Relaxed structures: Ge3Sn

In Ge3Sn, every Ge atom was replaced by C or Pb. Each began in the structure of Ge3Sn, and the atoms and the lattice relaxed within its symmetry.

C3Sn (R3m), unstable to distortion according to a learned potential, relaxed in PBE (GPAW):
{"group": "R3m", "cell": {"a": 3.139, "c": 15.595}, "sites": [["C", "3a", 0, 0, 0.5147], ["C", "3a", 0, 0, 0.8831], ["C", "3a", 0, 0, 0.977], ["Sn", "3a", 0, 0, 0.3752]]}
